Crystal record: Ti3Ag2 (I4/mmm)

The starting structure is a calculated one from the Alexandria database (agm002322275).

The geometry is from r2SCAN (our DFT code, 500 eV cutoff) under symmetry constraints. Single-point runs followed with PBEsol+SOC (VASP). Values from the hybrid HSE06 (our DFT code) and PBEsol (our DFT code) follow a separate relaxation.

Computing times, on virtual CPUs of a shared AMD EPYC server
Method | k-points | One run
r2SCAN (our DFT code) | 11×11×11 | 58 s on 1 CPU
PBEsol (our DFT code) | 11×11×11 | 34 s on 1 CPU
PBEsol+SOC (VASP) | 11×11×11 | not given
r2SCAN (our DFT code, second run) | 11×11×11 | 29 s on 1 CPU
HSE06 (our DFT code) | 9×9×9 | 41 s on 8 CPUs
HISS (our DFT code) | 9×9×9 | 29 s on 8 CPUs
PBEsol+DMFT (w2dynamics) | 12×12×12 | not given
One run is the wall time to compute the 5-atom cell from scratch, at fixed geometry with those k-points, plus any analysis of its bands, orbitals and charges, which differs between methods. DMFT's k-points and times are for primitive cells, which can have fewer atoms, and one run covers its bands and all the iterations of its loop.

r2SCAN: This metal's shear constants change too much with the k-mesh or smearing to give. HSE06 tends to make a metal's bands too wide and its moments too large, so a GGA is often nearer to measurement. The density of states is a broadened average over interpolated bands, and can be 20% or more from the value at the Fermi level itself.

Property | r2SCAN | HSE06 | PBEsol | PBEsol+SOC
Formation energy (eV/atom) | 0.004 | 0.049 | −0.032 | n/a
Volume per atom (Å³) | 16.94 | 17.03 | 16.45 | n/a
Bulk modulus (GPa) | 121 | 118 | 127 | n/a
Density of states at E_F (states/eV per atom) | 0.99 | 0.75 | 1.06 | 1.09
Shear modulus (GPa) | n/a | n/a | 44 | n/a
Debye temperature from elasticity (K) | n/a | n/a | 325 | n/a
Highest phonon at Γ (cm⁻¹) | n/a | 293 | 287 | n/a

It has no band gap in r2SCAN, and the states at the Fermi level are mainly Ti d. It has none in HSE06 or HISS either. BEEF-vdW in the program VASP has no result, as it relaxes the parent to another structure. Dynamical mean-field theory (PBEsol+DMFT in w2dynamics; U = 3.7 eV and J = 0.57 eV on Ti d) describes the paramagnet at 600 K. Such results depend on U and J. The paramagnet is a Fermi liquid. It has a mass enhancement of 1.2 and no large unscreened d moment.

At 0 K, PBEsol finds no imaginary vibration at the zone centre, though the machine-learned potential PET-OMat-S finds it unstable, with imaginary vibration in a supercell of 80 atoms (down to 78i cm⁻¹).

The crystal is tetragonal (I4/mmm). Its primitive cell in extended XYZ format, in Å:
5
Lattice="0 -3.1934 0 -3.1934 0 0 1.5967 -1.5967 -8.3054" pbc="T T T"
Ti 0 0 0
Ti -1.597 -1.597 -1.666
Ti 0 -3.193 -6.639
Ag -1.597 -1.597 -5.009
Ag 0 -3.193 -3.296